Relaxed structures: CsAlH2

Films of CsAlH2 with (100) faces were cut to different thicknesses. Each has the bulk's composition, and bare surfaces. Indices refer to the conventional cell of the ordered crystal (Cmcm). The in-plane lattice was held at the bulk's, and all atoms relaxed.

The (100) surface of CsAlH2 (Cmcm), 5.9 Å film, relaxed in HSE06:
16
Lattice="13.0412 0 0 0 4.8621 0 0 0 18.5245" pbc="T T F"
H 11.698 1.216 7.168
H 1.343 3.647 7.168
Cs 8.941 1.216 7.501
Cs 4.101 3.647 7.501
Al 12.469 1.216 8.628
Al 0.573 3.647 8.628
H 4.568 1.216 8.893
H 8.473 3.647 8.893
H 11.089 1.216 9.632
H 1.952 3.647 9.632
Al 5.948 1.216 9.896
Al 7.093 3.647 9.896
Cs 2.42 1.216 11.024
Cs 10.621 3.647 11.024
H 5.178 1.216 11.356
H 7.864 3.647 11.356

The (100) surface of CsAlH2 (Cmcm), 5.9 Å film, relaxed in PBEsol:
16
Lattice="12.7157 0 0 0 4.8472 0 0 0 18.5245" pbc="T T F"
H 11.399 1.212 7.144
H 1.317 3.635 7.144
Cs 8.684 1.212 7.518
Cs 4.032 3.635 7.518
Al 12.157 1.212 8.617
Al 0.559 3.635 8.617
H 4.407 1.212 8.909
H 8.309 3.635 8.909
H 10.764 1.212 9.615
H 1.951 3.635 9.615
Al 5.799 1.212 9.907
Al 6.916 3.635 9.907
Cs 2.326 1.212 11.006
Cs 10.39 3.635 11.006
H 5.041 1.212 11.381
H 7.674 3.635 11.381

The (100) surface of CsAlH2 (Cmcm), 5.9 Å film, relaxed in r2SCAN:
16
Lattice="12.9017 0 0 0 4.8712 0 0 0 18.5245" pbc="T T F"
H 11.583 1.218 7.134
H 1.319 3.653 7.134
Cs 8.819 1.218 7.476
Cs 4.082 3.653 7.476
Al 12.333 1.218 8.601
Al 0.569 3.653 8.601
H 4.501 1.218 8.929
H 8.4 3.653 8.929
H 10.952 1.218 9.595
H 1.95 3.653 9.595
Al 5.882 1.218 9.924
Al 7.019 3.653 9.924
Cs 2.369 1.218 11.049
Cs 10.533 3.653 11.049
H 5.132 1.218 11.391
H 7.77 3.653 11.391

The (100) surface of CsAlH2 (Cmcm), 8.9 Å film, relaxed in HSE06:
24
Lattice="13.0412 0 0 0 4.8621 0 0 0 21.4926" pbc="T T F"
H 11.263 1.216 6.569
H 1.778 3.647 6.569
Al 12.45 1.216 7.731
Al 0.591 3.647 7.731
Cs 8.83 1.216 7.905
Cs 4.211 3.647 7.905
H 11.393 1.216 9.086
H 1.648 3.647 9.086
H 4.828 1.216 9.46
H 8.214 3.647 9.46
Cs 1.654 1.216 10.746
Al 5.912 1.216 10.746
Al 7.129 3.647 10.746
Cs 11.387 3.647 10.746
H 4.828 1.216 12.033
H 8.214 3.647 12.033
H 11.393 1.216 12.407
H 1.648 3.647 12.407
Cs 8.83 1.216 13.588
Cs 4.211 3.647 13.588
Al 12.45 1.216 13.762
Al 0.591 3.647 13.762
H 11.263 1.216 14.923
H 1.778 3.647 14.923

The (100) surface of CsAlH2 (Cmcm), 8.9 Å film, relaxed in PBEsol:
24
Lattice="12.7157 0 0 0 4.8472 0 0 0 21.4926" pbc="T T F"
H 10.946 1.212 6.613
H 1.77 3.635 6.613
Al 12.14 1.212 7.776
Al 0.576 3.635 7.776
Cs 8.565 1.212 7.966
Cs 4.15 3.635 7.966
H 11.095 1.212 9.145
H 1.62 3.635 9.145
H 4.672 1.212 9.458
H 8.044 3.635 9.458
Cs 1.606 1.212 10.746
Al 5.762 1.212 10.746
Al 6.954 3.635 10.746
Cs 11.11 3.635 10.746
H 4.672 1.212 12.034
H 8.044 3.635 12.034
H 11.095 1.212 12.348
H 1.62 3.635 12.348
Cs 8.565 1.212 13.526
Cs 4.15 3.635 13.526
Al 12.14 1.212 13.717
Al 0.576 3.635 13.717
H 10.946 1.212 14.879
H 1.77 3.635 14.879

The (100) surface of CsAlH2 (Cmcm), 8.9 Å film, relaxed in r2SCAN:
24
Lattice="12.9017 0 0 0 4.8712 0 0 0 21.4926" pbc="T T F"
H 11.136 1.218 6.547
H 1.765 3.653 6.547
Al 12.315 1.218 7.712
Al 0.586 3.653 7.712
Cs 8.695 1.218 7.883
Cs 4.206 3.653 7.883
H 11.271 1.218 9.068
H 1.631 3.653 9.068
H 4.767 1.218 9.461
H 8.134 3.653 9.461
Cs 1.65 1.218 10.746
Al 5.845 1.218 10.746
Al 7.057 3.653 10.746
Cs 11.252 3.653 10.746
H 4.767 1.218 12.031
H 8.134 3.653 12.031
H 11.271 1.218 12.424
H 1.631 3.653 12.424
Cs 8.695 1.218 13.609
Cs 4.206 3.653 13.609
Al 12.315 1.218 13.781
Al 0.586 3.653 13.781
H 11.136 1.218 14.946
H 1.765 3.653 14.946

The (100) surface of CsAlH2 (Cmcm), 11.9 Å film, relaxed in HSE06:
32
Lattice="13.0412 0 0 0 4.8621 0 0 0 24.4608" pbc="T T F"
H 11.453 1.216 6.743
H 1.588 3.647 6.743
Cs 8.849 1.216 7.689
Cs 4.192 3.647 7.689
Al 12.455 1.216 8.061
Al 0.586 3.647 8.061
H 4.742 1.216 9.135
H 8.299 3.647 9.135
H 11.241 1.216 9.271
H 1.8 3.647 9.271
Al 5.913 1.216 10.342
Al 7.129 3.647 10.342
Cs 1.867 1.216 10.921
Cs 11.174 3.647 10.921
H 4.912 1.216 11.682
H 8.129 3.647 11.682
H 11.433 1.216 12.779
H 1.608 3.647 12.779
Cs 8.387 1.216 13.54
Cs 4.654 3.647 13.54
Al 12.433 1.216 14.119
Al 0.608 3.647 14.119
H 4.721 1.216 15.19
H 8.321 3.647 15.19
H 11.263 1.216 15.325
H 1.778 3.647 15.325
Al 5.935 1.216 16.399
Al 7.106 3.647 16.399
Cs 2.329 1.216 16.772
Cs 10.713 3.647 16.772
H 4.932 1.216 17.717
H 8.109 3.647 17.717

The (100) surface of CsAlH2 (Cmcm), 11.9 Å film, relaxed in PBEsol:
32
Lattice="12.7157 0 0 0 4.8472 0 0 0 24.4608" pbc="T T F"
H 11.136 1.212 6.803
H 1.58 3.635 6.803
Cs 8.581 1.212 7.782
Cs 4.134 3.635 7.782
Al 12.145 1.212 8.125
Al 0.571 3.635 8.125
H 4.571 1.212 9.211
H 8.145 3.635 9.211
H 10.936 1.212 9.347
H 1.779 3.635 9.347
Al 5.763 1.212 10.406
Al 6.953 3.635 10.406
Cs 1.813 1.212 10.947
Cs 10.902 3.635 10.947
H 4.777 1.212 11.763
H 7.939 3.635 11.763
H 11.135 1.212 12.698
H 1.581 3.635 12.698
Cs 8.171 1.212 13.514
Cs 4.545 3.635 13.514
Al 12.121 1.212 14.055
Al 0.595 3.635 14.055
H 4.578 1.212 15.114
H 8.137 3.635 15.114
H 10.929 1.212 15.25
H 1.787 3.635 15.25
Al 5.787 1.212 16.336
Al 6.929 3.635 16.336
Cs 2.224 1.212 16.679
Cs 10.492 3.635 16.679
H 4.778 1.212 17.658
H 7.938 3.635 17.658

The (100) surface of CsAlH2 (Cmcm), 11.9 Å film, relaxed in r2SCAN:
32
Lattice="12.9017 0 0 0 4.8712 0 0 0 24.4608" pbc="T T F"
H 11.336 1.218 6.722
H 1.566 3.653 6.722
Cs 8.72 1.218 7.656
Cs 4.181 3.653 7.656
Al 12.321 1.218 8.05
Al 0.58 3.653 8.05
H 4.659 1.218 9.158
H 8.243 3.653 9.158
H 11.11 1.218 9.254
H 1.792 3.653 9.254
Al 5.846 1.218 10.343
Al 7.055 3.653 10.343
Cs 1.847 1.218 10.93
Cs 11.054 3.653 10.93
H 4.882 1.218 11.702
H 8.02 3.653 11.702
H 11.333 1.218 12.758
H 1.569 3.653 12.758
Cs 8.298 1.218 13.531
Cs 4.604 3.653 13.531
Al 12.297 1.218 14.118
Al 0.604 3.653 14.118
H 4.659 1.218 15.206
H 8.243 3.653 15.206
H 11.11 1.218 15.303
H 1.792 3.653 15.303
Al 5.87 1.218 16.411
Al 7.031 3.653 16.411
Cs 2.269 1.218 16.805
Cs 10.632 3.653 16.805
H 4.885 1.218 17.739
H 8.017 3.653 17.739

The (100) surface of CsAlH2 (Cmcm), 14.8 Å film, relaxed in HSE06:
40
Lattice="13.0412 0 0 0 4.8621 0 0 0 27.4289" pbc="T T F"
H 11.327 1.216 6.56
H 1.714 3.647 6.56
Cs 8.813 1.216 7.76
Al 12.449 1.216 7.781
Al 0.592 3.647 7.781
Cs 4.228 3.647 7.76
H 11.328 1.216 9.08
H 1.713 3.647 9.08
H 4.791 1.216 9.284
H 8.25 3.647 9.284
Al 5.911 1.216 10.544
Al 7.13 3.647 10.544
Cs 1.825 1.216 10.698
Cs 11.216 3.647 10.698
H 4.862 1.216 11.853
H 8.18 3.647 11.853
H 11.323 1.216 12.453
H 1.718 3.647 12.453
Cs 8.495 1.216 13.714
Al 12.421 1.216 13.714
Al 0.62 3.647 13.714
Cs 4.546 3.647 13.714
H 11.323 1.216 14.976
H 1.718 3.647 14.976
H 4.862 1.216 15.576
H 8.18 3.647 15.576
Cs 1.825 1.216 16.731
Cs 11.216 3.647 16.731
Al 5.911 1.216 16.885
Al 7.13 3.647 16.885
H 4.791 1.216 18.145
H 8.25 3.647 18.145
H 11.328 1.216 18.349
H 1.713 3.647 18.349
Al 12.449 1.216 19.647
Al 0.592 3.647 19.647
Cs 8.813 1.216 19.669
Cs 4.228 3.647 19.669
H 11.327 1.216 20.869
H 1.714 3.647 20.869

The (100) surface of CsAlH2 (Cmcm), 14.8 Å film, relaxed in PBEsol:
40
Lattice="12.7157 0 0 0 4.8472 0 0 0 27.4289" pbc="T T F"
H 11.003 1.212 6.663
H 1.713 3.635 6.663
Cs 8.547 1.212 7.9
Al 12.139 1.212 7.881
Al 0.577 3.635 7.881
Cs 4.169 3.635 7.9
H 11.033 1.212 9.198
H 1.682 3.635 9.198
H 4.641 1.212 9.37
H 8.074 3.635 9.37
Al 5.762 1.212 10.638
Al 6.954 3.635 10.638
Cs 1.766 1.212 10.758
Cs 10.95 3.635 10.758
H 4.704 1.212 11.947
H 8.012 3.635 11.947
H 11.011 1.212 12.445
H 1.705 3.635 12.445
Cs 8.264 1.212 13.714
Al 12.11 1.212 13.714
Al 0.605 3.635 13.714
Cs 4.452 3.635 13.714
H 11.011 1.212 14.984
H 1.705 3.635 14.984
H 4.704 1.212 15.482
H 8.012 3.635 15.482
Cs 1.766 1.212 16.671
Cs 10.95 3.635 16.671
Al 5.762 1.212 16.791
Al 6.954 3.635 16.791
H 4.641 1.212 18.058
H 8.074 3.635 18.058
H 11.033 1.212 18.231
H 1.682 3.635 18.231
Cs 8.547 1.212 19.529
Al 12.139 1.212 19.548
Al 0.577 3.635 19.548
Cs 4.169 3.635 19.529
H 11.003 1.212 20.766
H 1.713 3.635 20.766

The (100) surface of CsAlH2 (Cmcm), 14.8 Å film, relaxed in r2SCAN:
40
Lattice="12.9017 0 0 0 4.8712 0 0 0 27.4289" pbc="T T F"
H 11.194 1.218 6.525
H 1.708 3.653 6.525
Cs 8.678 1.218 7.742
Al 12.316 1.218 7.744
Al 0.586 3.653 7.744
Cs 4.224 3.653 7.742
H 11.212 1.218 9.05
H 1.689 3.653 9.05
H 4.734 1.218 9.295
H 8.167 3.653 9.295
Al 5.845 1.218 10.557
Al 7.056 3.653 10.557
Cs 1.8 1.218 10.688
Cs 11.101 3.653 10.688
H 4.804 1.218 11.866
H 8.098 3.653 11.866
H 11.198 1.218 12.449
H 1.704 3.653 12.449
Cs 8.379 1.218 13.714
Al 12.287 1.218 13.714
Al 0.615 3.653 13.714
Cs 4.523 3.653 13.714
H 11.198 1.218 14.98
H 1.704 3.653 14.98
H 4.804 1.218 15.563
H 8.098 3.653 15.563
Cs 1.8 1.218 16.741
Cs 11.101 3.653 16.741
Al 5.845 1.218 16.872
Al 7.056 3.653 16.872
H 4.734 1.218 18.134
H 8.167 3.653 18.134
H 11.212 1.218 18.378
H 1.689 3.653 18.378
Cs 8.678 1.218 19.687
Al 12.316 1.218 19.685
Al 0.586 3.653 19.685
Cs 4.224 3.653 19.687
H 11.194 1.218 20.904
H 1.708 3.653 20.904
